Crystal record: ScVFe2C (P4/mmm)

This crystal was built from ScMnCo2C (P4/mmm) by replacing Co by Fe, then replacing Mn by V.

PBEsol: plane-wave DFT (VASP), gave the structure
HSE06: hybrid DFT (our DFT code), at the PBEsol geometry
PET-OMat-S: machine-learned potential, relaxed for itself
r2SCAN: meta-GGA DFT (GPAW), relaxed for itself

Computing times, on virtual CPUs of a shared AMD EPYC server
Method | k-points | One run
PBEsol (VASP) | 10×10×10 | not given
r2SCAN (GPAW) | 10×10×10 | not given
OFR2 (VASP) | 10×10×10 | not given
HSE06 (our DFT code) | 8×8×8 | 53 s on 2 CPUs
HSE03 (our DFT code) | 8×8×8 | 40 s on 2 CPUs
RPA@PBEsol (VASP) | n/a | not given
PET-OMat-S | n/a | under 1 s on 1 CPU
One run is the wall time to compute the 5-atom cell from scratch, at fixed geometry with those k-points, plus any analysis of its bands, orbitals and charges, which differs between methods. The RPA's time for a cell covers about twenty starts of its program, on the primitive cell and several k-meshes, which count as one run.

The properties listed below are for a state with no moment on Fe. The formation energy's elemental references include diamond-cubic C. HSE06 tends to make a metal's bands too wide and its moments too large, so a GGA is often nearer to measurement. The density of states is a broadened average over interpolated bands, and can be 20% or more from the value at the Fermi level itself. A review of the runs doubts the formation energy, density of states and volume per atom from r2SCAN (GPAW), HSE06 (our DFT code) and HSE03 (our DFT code), as a missing or small moment may come from starting with too little spin, or none.

Property | Method and value
Formation energy (eV/atom) | PBEsol gives −0.156, PET-OMat-S gives −0.111, r2SCAN gives 0.105
Volume per atom (Å³) | PBEsol gives 11.53, PET-OMat-S gives 12.01, r2SCAN gives 11.83
Bulk modulus (GPa) | PET-OMat-S gives 147
Density of states at E_F (states/eV per atom) | PBEsol gives 1.31, HSE06 gives 0.55, r2SCAN gives 1.09
Shear modulus (GPa) | PET-OMat-S gives 64
Debye temperature from elasticity (K) | PET-OMat-S gives 471
Highest phonon at Γ (cm⁻¹) | PET-OMat-S gives 642

It has no band gap in PBEsol, and the states at the Fermi level are mainly Fe d and V d. It has none in HSE06 or HSE03 either.

At 0 K, PBEsol in our DFT code finds no imaginary vibration at the zone centre. The RPA's numerical error is about 5 meV per atom in a crystal with a clear gap and 15 in one without (40 in a magnetic metal), or at times three times that, so it doesn't resolve smaller differences. Its formation energies count from magnetic elements whose own energies can be 0.1 to 0.2 eV per atom off. In RPA@PBEsol (VASP), at the PBEsol geometry and so with some strain energy, this crystal's formation energy from the elements is −0.051 eV/atom.

The crystal is tetragonal, P4/mmm (No. 123), with a = 3.823 Å, c = 3.944 Å. Its sites are C 1d (1/2, 1/2, 1/2); Sc 1a (0, 0, 0); V 1c (1/2, 1/2, 0); Fe 2e (0, 1/2, 1/2).